Co7RhZn4B4 (P1)

Co7RhZn4B4 was built from Rh2ZnB (Cmcm) by replacing 87.5% of the Rh by Co in an ordered pattern.

Structure relaxed by r2SCAN in our DFT code. Also run on that structure: the hybrid HSE06 (our DFT code). Relaxed separately: PBEsol (our DFT code) and the machine-learned potential PET-OMat-S.

Computing times, on virtual CPUs of a shared AMD EPYC server
Method | k-points | One run
r2SCAN (our DFT code) | 7×6×7 | 3.9 min on 2 CPUs
r2SCAN (GPAW) | 7×6×7 | not given
PBEsol (our DFT code) | 7×6×7 | 2.1 min on 2 CPUs
r2SCAN (our DFT code, second run) | 7×6×7 | 2.1 min on 2 CPUs
HSE06 (our DFT code) | 7×6×7 | 3.1 min on 12 CPUs
PET-OMat-S | n/a | under 1 s on 1 CPU
One run is the wall time to compute the 16-atom cell from scratch, at fixed geometry with those k-points, plus any analysis of its bands, orbitals and charges, which differs between methods.

The properties listed below are for a state with no moment on Co. HSE06 tends to make a metal's bands too wide and its moments too large, so a GGA is often nearer to measurement. The density of states is a broadened average over interpolated bands, and can be 20% or more from the value at the Fermi level itself.

The crystal is triclinic (P1). Its primitive cell in POSCAR format:
Co7RhZn4B4
1.0
-5.3966 0.0013 0.0003
-1.3479 -5.6176 0.0051
-2.6986 -0.0045 5.3212
B Zn Co Rh
4 4 7 1
Direct
0.2704 0.4231 0.7489
0.7691 0.4132 0.7546
0.242 0.5737 0.2449
0.726 0.5721 0.2454
0.8781 0.0018 0.756
0.3649 0.0029 0.7561
0.6204 0.0072 0.2456
0.1301 0.007 0.246
0.3258 0.692 0.5029
0.1768 0.3056 0.4973
0.6745 0.3008 0.4974
0.4207 0.3072 0.0027
0.9228 0.307 0.0033
0.0807 0.6908 0.9927
0.5776 0.6924 0.9991
0.8201 0.7033 0.5069

Property | r2SCAN | HSE06 | PBEsol | PET-OMat-S
Formation energy (eV/atom) | −0.098 | n/a | −0.225 | −0.193
Volume per atom (Å³) | 10.08 | n/a | 9.99 | 10.41
Bulk modulus (GPa) | n/a | n/a | n/a | 182
Density of states within 0.4 eV of E_F (states/eV per atom) | 0.67 | 0.35 | 0.75 | n/a

It has no band gap in r2SCAN, and the states at the Fermi level are mainly Co d. It has none in HSE06 either.

At 0 K, PET-OMat-S finds no imaginary vibration at the zone centre. Its r2SCAN energy of mixing from Rh2ZnB and Co2ZnB in the Cmcm structure is +15 meV/atom.